Relaxed structures: Ag9Au5

The amount of Hg in Ag9Au5 was varied, by putting it in place of one Au atom (site 4 of 5) in cells of 42 and 14 atoms. In each cell the atoms and the lattice relaxed.

Hg substituting for Au (site 4 of 5) in Ag9Au5 (P3m1), 6.67% Hg, relaxed in PBEsol (VASP) (doubtful: differences from other cells or methods may come from unequal k-meshes, smearings or other settings):
{"group": "P31m", "cell": {"a": 4.95, "c": 33.361}, "sites": [["Ag", "1a", 0, 0, 0.2499], ["Ag", "1a", 0, 0, 0.391], ["Ag", "1a", 0, 0, 0.6809], ["Ag", "1a", 0, 0, 0.8223], ["Ag", "1a", 0, 0, 0.964], ["Ag", "2b", "1/3", "2/3", 0.2499], ["Ag", "2b", "1/3", "2/3", 0.3907], ["Ag", "2b", "1/3", "2/3", 0.6813], ["Ag", "2b", "1/3", "2/3", 0.8224], ["Ag", "2b", "1/3", "2/3", 0.9639], ["Ag", "3c", 0, 0.6665, 0.0344], ["Ag", "3c", 0, 0.6668, 0.8931], ["Ag", "3c", 0, 0.6668, 0.3204], ["Ag", "3c", 0, 0.6669, 0.7515], ["Au", "1a", 0, 0, 0.1055], ["Au", "2b", "1/3", "2/3", 0.1056], ["Au", "2b", "1/3", "2/3", 0.536], ["Au", "3c", 0, 0.6644, 0.6101], ["Au", "3c", 0, 0.6645, 0.4618], ["Au", "3c", 0, 0.6668, 0.1788], ["Hg", "1a", 0, 0, 0.536]]}

Hg substituting for Au (site 4 of 5) in Ag9Au5 (P3m1), 20% Hg, relaxed in PBEsol (VASP) (doubtful):
14
Lattice="2.8933 0 0 -1.4466 2.5057 0 0 0 33.0419" pbc="T T T"
Ag 1.447 0.835 1.144
Au 0 0 3.474
Au 1.447 0.835 5.859
Ag 0 0 8.187
Ag 1.447 0.835 10.503
Ag 0 0 12.809
Au 1.447 0.835 15.139
Hg 0 0 17.709
Au 1.447 0.835 20.279
Ag 0 0 22.61
Ag 1.447 0.835 24.914
Ag 0 0 27.237
Ag 1.447 0.835 29.556
Ag 0 0 31.875
